Relaxed structures: NiTi

The amount of Ag in strained NiTi was varied, by putting it in place of one Ni atom in cells of 24, 16 and 8 atoms. In each cell the atoms and the lattice normal to the strained plane relaxed.

NiTi (P21/m), under -1.5% of biaxial strain in the (010) plane, relaxed in r2SCAN:
{"group": "P2_1/m", "cell": {"a": 2.883, "b": 4.016, "c": 4.849, "beta": 107.12}, "sites": [["Ni", "2e", 0.4154, 0.75, 0.3296], ["Ti", "2e", 0.1419, 0.75, 0.7852]]}

Ag substituting for Ni in NiTi (P21/m), under -1.5% of biaxial strain in the (010) plane, 8.33% Ag, relaxed in PBE:
24
Lattice="5.6937 -2.7645 4.1581 5.6937 -2.7645 -4.1581 3.1601 5.5059 -4.1581" pbc="T T T"
Ti 7.773 3.181 -7.277
Ni 7.627 1.604 -5.155
Ti 9.276 -2.414 -3.119
Ni 6.973 -1.659 -3.119
Ag 11.758 -1.633 -3.119
Ti 3.652 0.375 -3.119
Ti 8.584 0.368 -3.119
Ni 6.111 1.134 -3.119
Ni 10.976 1.087 -3.119
Ti 2.93 3.148 -3.119
Ti 7.723 3.165 -3.119
Ni 5.251 3.945 -3.119
Ti 5.991 -0.448 -1.167
Ti 5.124 2.386 -1.173
Ni 7.627 1.604 -1.082
Ni 9.289 -3.932 -1.034
Ti 6.843 -3.161 -0.962
Ni 3.596 -1.167 -1.045
Ni 8.438 -1.149 -1.032
Ni 2.744 1.616 -1.047
Ti 11.685 -3.213 -0.912
Ti 10.818 -0.379 -0.906
Ni 6.94 -1.572 1.04
Ti 6.843 -3.161 3.041

Ag substituting for Ni in NiTi (P21/m), under -1.5% of biaxial strain in the (010) plane, 8.33% Ag, relaxed in r2SCAN:
24
Lattice="5.6937 -2.7645 4.0835 5.6937 -2.7645 -4.0835 3.1601 5.5059 -4.0835" pbc="T T T"
Ti 7.754 3.172 -7.146
Ni 7.632 1.606 -5.058
Ti 9.277 -2.413 -3.063
Ni 6.971 -1.678 -3.063
Ag 11.754 -1.635 -3.063
Ti 3.635 0.369 -3.063
Ti 8.574 0.361 -3.063
Ni 6.109 1.134 -3.063
Ni 10.973 1.076 -3.063
Ti 2.911 3.144 -3.063
Ti 7.712 3.165 -3.063
Ni 5.241 3.96 -3.063
Ti 6.005 -0.447 -1.161
Ti 5.136 2.393 -1.166
Ni 7.632 1.606 -1.067
Ni 9.291 -3.926 -1.013
Ni 3.597 -1.162 -1.029
Ni 8.442 -1.152 -1.012
Ni 2.748 1.613 -1.03
Ti 6.857 -3.157 -0.936
Ti 11.699 -3.212 -0.881
Ti 10.83 -0.372 -0.875
Ni 6.933 -1.566 1.021
Ti 6.857 -3.157 2.978

Ag substituting for Ni in NiTi (P21/m), under -1.5% of biaxial strain in the (010) plane, 12.5% Ag, relaxed in PBE:
16
Lattice="4.8492 -0.0077 4.1975 4.8492 -0.0077 -4.1975 3.1601 5.5059 0" pbc="T T T"
Ni 6.142 1.209 -3.148
Ti 7.77 3.137 -3.148
Ti 9.111 5.133 -1.179
Ni 7.616 1.581 -1.053
Ni 2.767 1.589 -1.046
Ni 6.749 4.368 -1.022
Ti 5.153 2.307 -0.901
Ti 4.262 5.141 -0.92
Ti 3.728 0.37 1.049
Ti 8.653 0.473 1.049
Ni 6.151 1.04 1.049
Ti 7.554 3.077 1.049
Ni 5.25 3.95 1.049
Ag 10.058 3.871 1.049
Ti 5.153 2.307 3
Ni 6.749 4.368 3.12

Ag substituting for Ni in NiTi (P21/m), under -1.5% of biaxial strain in the (010) plane, 12.5% Ag, relaxed in r2SCAN:
16
Lattice="4.8492 -0.0077 4.1211 4.8492 -0.0077 -4.1211 3.1601 5.5059 0" pbc="T T T"
Ni 6.118 1.214 -3.091
Ti 7.743 3.124 -3.091
Ti 9.136 5.14 -1.176
Ni 2.764 1.595 -1.024
Ni 7.613 1.587 -1.037
Ni 6.764 4.369 -1.002
Ti 5.162 2.309 -0.88
Ti 4.287 5.147 -0.885
Ti 3.715 0.363 1.03
Ti 8.616 0.466 1.03
Ni 6.144 1.048 1.03
Ti 7.569 3.086 1.03
Ni 5.253 3.92 1.03
Ag 10.056 3.879 1.03
Ti 5.162 2.309 2.941
Ni 6.764 4.369 3.063

Ag substituting for Ni in NiTi (P21/m), under -1.5% of biaxial strain in the (010) plane, 25% Ag, relaxed in PBE:
8
Lattice="4.0046 2.7491 0 0.8445 -2.7568 4.3193 0.8445 -2.7568 -4.3193" pbc="T T T"
Ag 2.123 -1.725 -3.24
Ti 1.086 -0.416 -1.13
Ti 1.931 -3.173 -1.029
Ni 3.598 -1.138 -1.038
Ti 4.433 -2.345 1.08
Ni 2.138 -1.554 1.08
Ti 3.869 0.429 1.08
Ni 3.598 -1.138 3.197

Ag substituting for Ni in NiTi (P21/m), under -1.5% of biaxial strain in the (010) plane, 25% Ag, relaxed in r2SCAN:
8
Lattice="4.0046 2.7491 0 0.8445 -2.7568 4.2497 0.8445 -2.7568 -4.2497" pbc="T T T"
Ag 2.123 -1.72 -3.187
Ti 1.098 -0.414 -1.109
Ti 1.943 -3.17 -1.016
Ni 3.605 -1.135 -1.016
Ti 4.43 -2.343 1.062
Ni 2.125 -1.562 1.062
Ti 3.846 0.422 1.062
Ni 3.605 -1.135 3.141
